Relaxed structures: SrF2

The outermost plane of Sr on both faces of a (110) film of SrF2 was replaced by Ca, Ba or Pb. The film has 12 atoms in its cell. They relaxed, at the in-plane lattice that an earlier step gave it.

A (110) film of SrF2, about 8 Å thick, relaxed in PBEsol:
12
Lattice="4.0714 0 0 0 5.7578 0 0 0 19.1422" pbc="T T F"
F 0 1.524 6.534
F 0 4.233 6.534
Sr 2.036 2.879 6.695
Sr 0 0 8.448
F 2.036 1.437 8.59
F 2.036 4.321 8.59
F 0 1.442 10.553
F 0 4.316 10.553
Sr 2.036 2.879 10.694
Sr 0 0 12.447
F 2.036 1.354 12.608
F 2.036 4.403 12.608

A (110) film of SrF2, about 8 Å thick, with Ca for the outermost Sr, relaxed in PBEsol:
12
Lattice="4.0714 0 0 0 5.7578 0 0 0 19.074" pbc="T T F"
F 0 1.611 6.597
F 0 4.147 6.597
Ca 2.036 2.879 6.83
Sr 0 0 8.391
F 2.036 1.459 8.542
F 2.036 4.299 8.542
F 0 1.42 10.532
F 0 4.338 10.532
Sr 2.036 2.879 10.683
Ca 0 0 12.244
F 2.036 1.268 12.477
F 2.036 4.49 12.477

A (110) film of SrF2, about 8 Å thick, with Ba for the outermost Sr, relaxed in PBEsol:
12
Lattice="4.0714 0 0 0 5.7578 0 0 0 19.074" pbc="T T F"
F 0 1.404 6.422
F 0 4.354 6.422
Ba 2.036 2.879 6.459
Sr 0 0 8.446
F 2.036 1.429 8.555
F 2.036 4.329 8.555
F 0 1.45 10.519
F 0 4.308 10.519
Sr 2.036 2.879 10.628
Ba 0 0 12.615
F 2.036 1.475 12.652
F 2.036 4.283 12.652

A (110) film of SrF2, about 8 Å thick, with Pb for the outermost Sr, relaxed in PBEsol:
12
Lattice="4.0714 0 0 0 5.7578 0 0 0 19.074" pbc="T T F"
F 0 1.5 6.58
Pb 2.036 2.879 6.561
F 0 4.258 6.58
Sr 0 0 8.438
F 2.036 1.479 8.515
F 2.036 4.279 8.515
F 0 1.4 10.559
Sr 2.036 2.879 10.636
F 0 4.358 10.559
Pb 0 0 12.513
F 2.036 1.379 12.494
F 2.036 4.379 12.494
